Relaxed structures: Nb4SiC2

One point defect at a time was put into Nb4SiC2: Nb vacancy (4-fold site); Nb vacancy (16-fold site). The perfect cell has 42 atoms. Its lattice was held, and the atoms relaxed.

A neutral Nb vacancy (4-fold site) in Nb4SiC2 (Cmcm), 42-atom cell, relaxed in r2SCAN:
{"group": "C2/m", "cell": {"a": 10.439, "b": 9.897, "c": 11.092, "beta": 90.0}, "sites": [["C", "4i", 0.1366, 0.5, 0.5614], ["C", "4i", 0.1406, 0.5, 0.9374], ["C", "8j", 0.1368, 0.1661, 0.5634], ["C", "8j", 0.1391, 0.174, 0.9364], ["Nb", "2c", 0, 0, 0.5], ["Nb", "4g", 0, 0.3355, 0], ["Nb", "4h", 0, 0.3337, 0.5], ["Nb", "4i", 0.0771, 0.5, 0.7503], ["Nb", "4i", 0.2324, 0.5, 0.3895], ["Nb", "4i", 0.2399, 0.5, 0.1091], ["Nb", "8j", 0.0761, 0.1667, 0.7522], ["Nb", "8j", 0.2265, 0.1641, 0.1085], ["Nb", "8j", 0.2337, 0.1676, 0.3917], ["Si", "4i", 0.107, 0, 0.2582], ["Si", "8j", 0.1064, 0.3339, 0.2469]]}

A neutral Nb vacancy (4-fold site) in Nb4SiC2 (Cmcm), 42-atom cell, relaxed in PBEsol:
{"group": "C2/m", "cell": {"a": 10.363, "b": 9.826, "c": 11.034, "beta": 90.0}, "sites": [["C", "4i", 0.1361, 0.5, 0.5614], ["C", "4i", 0.14, 0.5, 0.9378], ["C", "8j", 0.1361, 0.1662, 0.5632], ["C", "8j", 0.1375, 0.1729, 0.9368], ["Nb", "2c", 0, 0, 0.5], ["Nb", "4g", 0, 0.3361, 0], ["Nb", "4h", 0, 0.3338, 0.5], ["Nb", "4i", 0.0769, 0.5, 0.7503], ["Nb", "4i", 0.2333, 0.5, 0.3898], ["Nb", "4i", 0.2406, 0.5, 0.1089], ["Nb", "8j", 0.0759, 0.1672, 0.7521], ["Nb", "8j", 0.2277, 0.1645, 0.1083], ["Nb", "8j", 0.2342, 0.1675, 0.3919], ["Si", "4i", 0.1077, 0, 0.2575], ["Si", "8j", 0.1076, 0.334, 0.247]]}

A neutral Nb vacancy (16-fold site) in Nb4SiC2 (Cmcm), 42-atom cell, relaxed in r2SCAN:
{"group": "Amm2", "cell": {"a": 11.092, "b": 9.897, "c": 10.439}, "sites": [["C", "4c", 0.1893, 0, 0.6951], ["C", "4c", 0.3082, 0, 0.9737], ["C", "8f", 0.1902, 0.167, 0.1962], ["C", "8f", 0.3137, 0.1691, 0.4689], ["Nb", "2a", 0, 0, 0.7548], ["Nb", "4c", 0.1367, 0, 0.0678], ["Nb", "4c", 0.2507, 0, 0.3332], ["Nb", "4c", 0.3605, 0, 0.5976], ["Nb", "4d", 0, 0.167, 0.2587], ["Nb", "4e", 0.5, 0.1662, 0.4057], ["Nb", "8f", 0.1415, 0.1677, 0.5645], ["Nb", "8f", 0.2492, 0.1647, 0.8334], ["Nb", "8f", 0.3617, 0.1628, 0.0966], ["Si", "2a", 0, 0, 0.4416], ["Si", "2b", 0.5, 0, 0.2263], ["Si", "4d", 0, 0.1658, 0.9389], ["Si", "4e", 0.5, 0.1484, 0.7447]]}

A neutral Nb vacancy (16-fold site) in Nb4SiC2 (Cmcm), 42-atom cell, relaxed in PBEsol:
{"group": "Amm2", "cell": {"a": 11.034, "b": 9.826, "c": 10.363}, "sites": [["C", "4c", 0.1893, 0, 0.6955], ["C", "4c", 0.3098, 0, 0.9725], ["C", "8f", 0.1903, 0.1669, 0.1966], ["C", "8f", 0.3135, 0.1688, 0.4683], ["Nb", "2a", 0, 0, 0.7549], ["Nb", "4c", 0.1377, 0, 0.0681], ["Nb", "4c", 0.2508, 0, 0.333], ["Nb", "4c", 0.3603, 0, 0.5967], ["Nb", "4d", 0, 0.1669, 0.2583], ["Nb", "4e", 0.5, 0.1658, 0.4055], ["Nb", "8f", 0.1417, 0.1677, 0.5651], ["Nb", "8f", 0.2496, 0.1648, 0.8332], ["Nb", "8f", 0.3618, 0.1636, 0.0964], ["Si", "2a", 0, 0, 0.4421], ["Si", "2b", 0.5, 0, 0.2255], ["Si", "4d", 0, 0.1657, 0.9399], ["Si", "4e", 0.5, 0.1467, 0.7459]]}
